Relaxed structures: Nb2W3

Films of Nb2W3 with (010) faces were cut to different thicknesses. Each has the bulk's composition, and bare surfaces. Indices refer to the conventional cell of the ordered crystal (Fmmm). On the cubic axes of the simpler crystal in which Nb and W aren't told apart, (010) is of the type {110}. The in-plane lattice was held at the bulk's, and all atoms relaxed.

Nb2W3 (Fmmm), relaxed in PBE:
{"group": "Fmmm", "cell": {"a": 3.222, "b": 4.548, "c": 22.909}, "sites": [["Nb", "8i", 0, 0, 0.1009], ["W", "4b", 0, 0, 0.5], ["W", "8i", 0, 0, 0.298]]}

The (010) surface of Nb2W3 (Fmmm), 4.5 Å film, relaxed in PBE:
10
Lattice="3.2219 0 0 -1.611 11.4547 0 0 0 15.2741" pbc="T T F"
Nb 1.611 2.279 6.478
Nb 0 9.176 6.478
W 0 0 6.64
W 0 4.565 6.646
W 1.611 6.889 6.646
W 1.611 0 8.634
W 1.611 4.565 8.628
W 0 6.889 8.628
Nb 0 2.279 8.796
Nb 1.611 9.176 8.796

The (010) surface of Nb2W3 (Fmmm), 6.8 Å film, relaxed in PBE:
15
Lattice="3.2219 0 0 -1.611 11.4547 0 0 0 17.5482" pbc="T T F"
Nb 1.611 2.302 6.449
Nb 0 9.153 6.449
W 0 0 6.598
W 0 4.632 6.598
W 1.611 6.823 6.598
W 1.611 0 8.774
Nb 0 2.294 8.774
W 1.611 4.595 8.774
W 0 6.86 8.774
Nb 1.611 9.16 8.774
W 0 0 10.95
W 0 4.632 10.95
W 1.611 6.823 10.95
Nb 1.611 2.302 11.099
Nb 0 9.153 11.099

The (010) surface of Nb2W3 (Fmmm), 9.1 Å film, relaxed in PBE:
20
Lattice="3.2219 0 0 -1.611 11.4547 0 0 0 19.8224" pbc="T T F"
Nb 1.611 2.314 6.469
Nb 0 9.141 6.469
W 0 0 6.63
W 0 4.629 6.602
W 1.611 6.825 6.602
W 1.611 0 8.76
Nb 0 2.306 8.757
W 1.611 4.612 8.769
W 0 6.843 8.769
Nb 1.611 9.149 8.757
W 0 0 11.063
Nb 1.611 2.306 11.065
W 0 4.612 11.053
W 1.611 6.843 11.053
Nb 0 9.149 11.065
W 1.611 0 13.192
W 1.611 4.629 13.22
W 0 6.825 13.22
Nb 0 2.314 13.354
Nb 1.611 9.141 13.354
